Tetragonal YSiGeNbO8 from first principles

YSiGeNbO8 was modelled from LaSi2NbO8 (I-4m2; itself made from HfSiO4 by substitution) by replacing 50% of the Si by Ge in an ordered pattern, then replacing La by Y.

Method
LDA: plane-wave DFT, gave the structure
HSE06+D3(BJ): hybrid DFT, at the LDA geometry
SevenNet-l3i5: machine-learned potential, relaxed for itself
r2SCAN: meta-GGA DFT, relaxed for itself

Computing times, on virtual CPUs of a shared Intel Xeon (Granite Rapids) server
Method | k-points | One run
LDA | 6×6×6 | 57 s on 1 CPU
r2SCAN | 6×6×6 | 32 s on 1 CPU
HSE06+D3(BJ) | 3×3×3 | 59 s on 1 CPU
SevenNet-l3i5 | n/a | 1 s on 1 CPU
One run is the wall time to compute the 12-atom cell from scratch, at fixed geometry with those k-points, plus any analysis of its bands, orbitals and charges, which differs between methods.

In LDA, the valence edge lies off the points of symmetry and was only roughly located, which at times puts the hole mass 10% or more off.

Structure
The crystal is tetragonal (I-4m2). Its primitive cell in fractional coordinates:
a, b, c = 5.592, 5.592, 5.592 Å; α, β, γ = 106.86°, 106.86°, 114.82°
O 0.138 0.3119 0.826
O 0.0673 0.7693 0.7021
O 0.0673 0.3652 0.2979
O 0.4859 0.3119 0.174
O 0.6881 0.5141 0.826
O 0.6348 0.9327 0.7021
O 0.2307 0.9327 0.2979
O 0.6881 0.862 0.174
Ge 0.25 0.75 0.5
Si 0.5 0.5 0
Nb 0 0 0
Y 0.75 0.25 0.5

Y has 8 O at 2.20 to 2.34 Å; Nb has 8 O at 2.03 to 2.21 Å; Si has 4 O at 1.62 Å.

Properties
Property | LDA | HSE06+D3(BJ) | SevenNet-l3i5 | r2SCAN
Band gap (eV) | 3.02 | 4.64 | n/a | 3.27
Formation energy (eV/atom) | −2.971 | n/a | −2.560 | −2.847
Volume per atom (Å³) | 11.14 | n/a | 11.87 | 11.47
Bulk modulus (GPa) | 218 | n/a | 195 | n/a
Harmonic-mean electron mass (m_e) | 2.264 | n/a | n/a | 2.651
Harmonic-mean hole mass (m_e) | 2.83 | n/a | n/a | 2.99
Shear modulus (GPa) | 93 | n/a | 81 | n/a

In LDA the gap is indirect; the valence edge is mainly O p; the conduction edge is mainly Nb d.

Stability
At 0 K, LDA finds no imaginary vibration at the zone centre.